Relaxed structures: Pr2VCrO6

In Pr2VCrO6, every Pr atom was replaced by Y, La or Lu. Each began in the structure of Pr2VCrO6, and the atoms and the lattice relaxed within its symmetry.

Lu2VCrO6 (P4/mmm), held on the lattice of Pr2VCrO6, spin-polarized, relaxed in PBE (VASP):
{"group": "P4/mmm", "cell": {"a": 3.868, "c": 7.785}, "sites": [["Cr", "1d", 0.5, 0.5, 0.5], ["Lu", "2g", 0, 0, 0.2572], ["O", "2e", 0, 0.5, 0.5], ["O", "2f", 0, 0.5, 0], ["O", "2h", 0.5, 0.5, 0.253], ["V", "1c", 0.5, 0.5, 0]]}
